Relaxed structures: AlN

In AlN, every N atom was replaced by P, As or Sb. Each began in the structure of AlN, and the atoms and the lattice relaxed within its symmetry.

AlAs (P63/mmc), unstable to distortion according to a learned potential, relaxed in PBEsol (VASP):
{"group": "P6_3/mmc", "cell": {"a": 4.237, "c": 5.634}, "sites": [["Al", "2d", "1/3", "2/3", 0.75], ["As", "2c", "1/3", "2/3", 0.25]]}

AlSb (P63/mmc), unstable to distortion according to a learned potential, relaxed in PBEsol (VASP):
{"group": "P6_3/mmc", "cell": {"a": 4.67, "c": 5.941}, "sites": [["Al", "2d", "1/3", "2/3", 0.75], ["Sb", "2c", "1/3", "2/3", 0.25]]}
